Relaxed structures: MgZn4O5

The amount of Ga in MgZn4O5 was varied, by putting it in place of one Zn atom (site 3 of 4) in cells of 30 and 10 atoms. In each cell the atoms and the lattice relaxed.

MgZn4O5 (R3m), relaxed in revPBE (SIESTA):
{"group": "R3m", "cell": {"a": 3.302, "c": 40.307}, "sites": [["Mg", "3a", 0, 0, 0.4006], ["O", "3a", 0, 0, 0.1498], ["O", "3a", 0, 0, 0.3505], ["O", "3a", 0, 0, 0.5499], ["O", "3a", 0, 0, 0.7496], ["O", "3a", 0, 0, 0.9499], ["Zn", "3a", 0, 0, 0], ["Zn", "3a", 0, 0, 0.1999], ["Zn", "3a", 0, 0, 0.6], ["Zn", "3a", 0, 0, 0.7997]]}

Ga substituting for Zn (site 3 of 4) in MgZn4O5 (R3m), 8.33% Ga, relaxed in PBE (VASP):
30
Lattice="-4.9198 -2.8404 0.0017 0.0009 -5.6825 0.0008 1.6365 0.9448 13.3444" pbc="T T T"
Zn -3.281 -5.681 0.017
Zn -1.64 -2.843 0.016
Zn 0.002 0.001 0.018
O -3.279 -3.788 0.697
O 0.001 -3.787 0.696
O -1.641 -0.947 0.692
Mg -3.279 -3.79 2.685
Mg -0.001 -3.787 2.684
Mg -1.644 -0.949 2.681
O -1.636 -4.74 3.316
O -3.286 -1.897 3.316
O -0.002 -1.889 3.315
Zn -1.656 -4.728 5.302
Zn -3.267 -1.886 5.301
Zn -0.002 -1.913 5.301
O -3.281 -5.683 6
O -1.642 -2.842 5.999
O -0.002 -0.001 6.089
Zn -3.28 -5.683 7.985
Zn -1.641 -2.842 7.984
Ga -0.002 -0.001 7.994
O -0.001 -3.879 8.637
O -3.359 -3.743 8.638
O -1.564 -0.903 8.638
Zn -3.286 -3.786 10.724
Zn -0.001 -3.795 10.723
Zn -1.638 -0.946 10.723
O -1.648 -4.733 11.333
O -3.276 -1.891 11.335
O -0.002 -1.903 11.332

Ga substituting for Zn (site 3 of 4) in MgZn4O5 (R3m), 8.33% Ga, relaxed in r2SCAN (VASP):
30
Lattice="-4.8518 -2.8012 0.0006 0.0007 -5.6035 0.0003 1.6159 0.933 13.162" pbc="T T T"
Zn -3.228 -5.598 0.009
Zn -4.843 -2.796 0.011
Zn -1.609 -2.799 0.009
O -3.227 -3.732 0.682
O 0.007 -3.731 0.682
O -1.611 -0.93 0.678
Mg -3.231 -3.736 2.646
Mg 0.001 -3.733 2.646
Mg -1.618 -0.934 2.644
O -1.611 -4.672 3.276
O -3.239 -1.87 3.276
O 0.001 -1.861 3.276
Zn -1.633 -4.661 5.237
Zn -3.224 -1.861 5.237
Zn -0.001 -1.886 5.237
O -3.236 -5.605 5.92
O -1.62 -2.802 5.919
O -0.003 -0.002 6.006
Zn -3.244 -5.609 7.878
Zn -1.627 -2.807 7.878
Ga -0.008 -0.005 7.889
O -0.008 -3.827 8.52
O -3.317 -3.697 8.521
O -1.551 -0.895 8.52
Zn -3.235 -3.733 10.568
Zn 0.001 -3.738 10.568
Zn -1.615 -0.933 10.568
O -1.621 -4.667 11.176
O -3.23 -1.865 11.177
O 0.001 -1.873 11.175

Ga substituting for Zn (site 3 of 4) in MgZn4O5 (R3m), 8.33% Ga, relaxed in revPBE (SIESTA):
30
Lattice="-4.9663 -2.8673 0.0022 0.0008 -5.7359 0.0011 1.651 0.9532 13.4654" pbc="T T T"
Zn -3.311 -5.735 0.008
Zn -1.656 -2.868 0.007
Zn 0 0 0.009
O -3.31 -3.824 0.691
O 0 -3.823 0.69
O -1.656 -0.956 0.687
Mg -3.31 -3.825 2.71
Mg 0 -3.822 2.709
Mg -1.658 -0.957 2.707
O -1.651 -4.783 3.357
O -3.316 -1.915 3.357
O -0.001 -1.907 3.356
Zn -1.676 -4.77 5.358
Zn -3.293 -1.901 5.358
Zn -0.002 -1.935 5.357
O -3.313 -5.737 6.058
O -1.657 -2.869 6.057
O -0.002 -0.001 6.136
Zn -3.312 -5.737 8.055
Zn -1.657 -2.869 8.054
Ga -0.002 -0.001 8.07
O -0.002 -3.904 8.722
O -3.381 -3.785 8.723
O -1.589 -0.917 8.722
Zn -3.316 -3.825 10.825
Zn -0.003 -3.828 10.823
Zn -1.658 -0.957 10.823
O -1.663 -4.78 11.433
O -3.31 -1.911 11.435
O -0.004 -1.919 11.432

Ga substituting for Zn (site 3 of 4) in MgZn4O5 (R3m), 25% Ga, relaxed in PBE (VASP):
10
Lattice="1.6541 2.865 0 -1.6541 2.865 0 0 -1.91 13.3788" pbc="T T T"
Zn 0 0 0.039
O 0 1.91 0.701
Mg 0 1.91 2.686
O 0 3.82 3.319
Zn 0 3.82 5.295
O 0 0 6.035
Ga 0 0 7.981
O 0 1.91 8.625
Zn 0 1.91 10.796
O 0 3.82 11.382

Ga substituting for Zn (site 3 of 4) in MgZn4O5 (R3m), 25% Ga, relaxed in r2SCAN (VASP):
10
Lattice="1.6314 2.8257 0 -1.6314 2.8257 0 0 -1.8838 13.1877" pbc="T T T"
Zn 0 0 0.026
O 0 1.884 0.683
Mg 0 1.884 2.646
O 0 3.768 3.28
Zn 0 3.768 5.232
O 0 0 5.957
Ga 0 0 7.877
O 0 1.884 8.5
Zn 0 1.884 10.636
O 0 3.768 11.211

Ga substituting for Zn (site 3 of 4) in MgZn4O5 (R3m), 25% Ga, relaxed in revPBE (SIESTA):
10
Lattice="1.6709 2.8941 0 -1.6709 2.8941 0 0 -1.9294 13.5019" pbc="T T T"
Zn 0 0 0.027
O 0 1.929 0.691
Mg 0 1.929 2.709
O 0 3.859 3.358
Zn 0 3.859 5.349
O 0 0 6.078
Ga 0 0 8.056
O 0 1.929 8.73
Zn 0 1.929 10.903
O 0 3.859 11.482
